Relaxed structures: YScGa2N4

In YScGa2N4, every Sc atom was replaced by Al or In. Each began in the structure of YScGa2N4, and the atoms and the lattice relaxed within its symmetry.

YAlGa2N4 (Cm), unstable to distortion according to a learned potential, relaxed in PBE:
{"group": "Cm", "cell": {"a": 10.296, "b": 3.115, "c": 5.473, "beta": 98.78}, "sites": [["Al", "2a", 0.4932, 0.5, 0.9906], ["Ga", "2a", 0.0113, 0.5, 0.5155], ["Ga", "2a", 0.2551, 0, 0.7733], ["N", "2a", 0.102, 0, 0.3577], ["N", "2a", 0.1204, 0.5, 0.856], ["N", "2a", 0.3805, 0.5, 0.6494], ["N", "2a", 0.3845, 0, 0.095], ["Y", "2a", 0.253, 0.5, 0.2625]]}

YAlGa2N4 (Cm), held on the lattice of YScGa2N4, relaxed in PBE:
{"group": "Cm", "cell": {"a": 10.52, "b": 3.144, "c": 5.751, "beta": 95.27}, "sites": [["Al", "2a", 0.4921, 0.5, 0.9981], ["Ga", "2a", 0.0158, 0.5, 0.5295], ["Ga", "2a", 0.2585, 0, 0.7945], ["N", "2a", 0.0944, 0, 0.3328], ["N", "2a", 0.1231, 0.5, 0.845], ["N", "2a", 0.378, 0, 0.081], ["N", "2a", 0.3827, 0.5, 0.6407], ["Y", "2a", 0.2554, 0.5, 0.2783]]}
